Crystal record: Zn3GaAlS6 (R3m)

This crystal was built from Zn3GaAlO6 (R3m; itself made from Zn3InGaO6 by substitution) by replacing O by S.

How was it computed?
r2SCAN: meta-GGA DFT (our DFT code), gave the structure
HISS: hybrid DFT (our DFT code), relaxed for itself
PBEsol: plane-wave DFT (our DFT code), relaxed for itself

Computing times, on virtual CPUs of a shared AMD EPYC server
Method | k-points | One run
r2SCAN (our DFT code) | 8×8×8 | 2.4 min on 1 CPU
r2SCAN (VASP) | 8×8×8 | not given
PBEsol (our DFT code) | 8×8×8 | 91 s on 1 CPU
r2SCAN+D4 (our DFT code) | 8×8×8 | 76 s on 1 CPU
HSE06 (our DFT code) | 4×4×4 | 62 s on 2 CPUs
HISS (our DFT code) | 4×4×4 | 70 s on 2 CPUs
One run is the wall time to compute the 11-atom cell from scratch, at fixed geometry with those k-points, plus any analysis of its bands, orbitals and charges, which differs between methods. Semilocal runs correct the energies, forces and stresses of HSE06 (our DFT code) and HISS (our DFT code) for a coarse k-mesh, and a single run's time leaves them out.

The formation energy's elemental references include the S8 molecule. HISS is a doubly range-separated hybrid on PBE, with exact exchange only at middle range.

Where are the atoms?
The crystal is trigonal (R3m). Its primitive cell in POSCAR format:
Zn3GaAlS6
1.0
-3.7109 0 0
1.8555 -3.2138 0
1.8555 1.0713 17.9316
S Al Zn Ga
6 1 3 1
Direct
0.1685 0.0842 0.2527
0.8383 0.9191 0.7574
0.62 0.81 0.4299
0.4043 0.2021 0.6064
0.6245 0.3122 0.9367
0.3834 0.6917 0.0752
0.0013 0.0006 0.0019
0.4672 0.7336 0.2008
0.5339 0.267 0.8009
0.2522 0.1261 0.3784
0.7064 0.8532 0.5596

Al has 6 S at 2.44 to 2.51 Å; Zn has 4 S at 2.25 to 2.43 Å; Ga has 4 S at 2.30 to 2.33 Å.

What is known of its stability?
At 0 K, PBEsol finds no imaginary vibration at the zone centre.

What does the calculation predict?
Property | r2SCAN | HISS | PBEsol
Band gap (eV) | 0.00 | 0.81 | 0.00
Formation energy (eV/atom) | −0.938 | n/a | −0.798
Volume per atom (Å³) | 19.44 | 19.23 | 19.05
Bulk modulus (GPa) | n/a | n/a | 71
Harmonic-mean electron mass (m_e) | n/a | 0.288 | n/a
Harmonic-mean hole mass (m_e) | n/a | 0.50 | n/a

It has no band gap in r2SCAN.